Relaxed structures: Mn2B

Films of Mn2B with (100) faces were cut to different thicknesses. Each has the bulk's composition, and bare surfaces. The in-plane lattice was held at the bulk's, and all atoms relaxed.

The (100) surface of Mn2B (I4/mcm), 5.0 Å film, spin-polarized, relaxed in PBEsol (GPAW):
12
Lattice="5.0239 0 0 0 4.0709 0 0 0 17.0959" pbc="T T F"
Mn 0.892 0 6.49
Mn 4.132 2.035 6.49
B 2.512 1.018 7.409
B 2.512 3.053 7.409
Mn 4.262 0 7.992
Mn 0.762 2.035 7.992
Mn 1.75 0 9.104
Mn 3.274 2.035 9.104
B 0 1.018 9.687
B 0 3.053 9.687
Mn 3.404 0 10.606
Mn 1.62 2.035 10.606

The (100) surface of Mn2B (I4/mcm), 7.5 Å film, spin-polarized, relaxed in PBEsol (GPAW) (doubtful):
18
Lattice="5.0239 0 0 0 4.0709 0 0 0 19.6028" pbc="T T F"
Mn 0.888 0 6.508
Mn 4.136 2.035 6.508
B 2.512 1.018 7.349
B 2.512 3.053 7.349
Mn 4.252 0 8.055
Mn 0.772 2.035 8.055
Mn 1.72 0 9.016
Mn 3.304 2.035 9.016
B 0 1.018 9.801
B 0 3.053 9.801
Mn 3.304 0 10.587
Mn 1.72 2.035 10.587
Mn 0.772 0 11.548
Mn 4.252 2.035 11.548
B 2.512 1.018 12.254
B 2.512 3.053 12.254
Mn 4.136 0 13.095
Mn 0.888 2.035 13.095

The (100) surface of Mn2B (I4/mcm), 10.0 Å film, spin-polarized, relaxed in PBEsol (GPAW) (doubtful):
24
Lattice="5.0239 0 0 0 4.0709 0 0 0 22.1096" pbc="T T F"
Mn 0.887 0 6.495
Mn 4.137 2.035 6.495
B 2.512 1.018 7.336
B 2.512 3.053 7.336
Mn 4.241 0 8.056
Mn 0.783 2.035 8.056
Mn 1.728 0 9.011
Mn 3.296 2.035 9.011
B 0 1.018 9.79
B 0 3.053 9.79
Mn 3.309 0 10.597
Mn 1.715 2.035 10.597
Mn 0.797 0 11.512
Mn 4.227 2.035 11.512
B 2.512 1.018 12.32
B 2.512 3.053 12.32
Mn 4.24 0 13.099
Mn 0.784 2.035 13.099
Mn 1.729 0 14.054
Mn 3.295 2.035 14.054
B 0 1.018 14.774
B 0 3.053 14.774
Mn 3.399 0 15.615
Mn 1.625 2.035 15.615
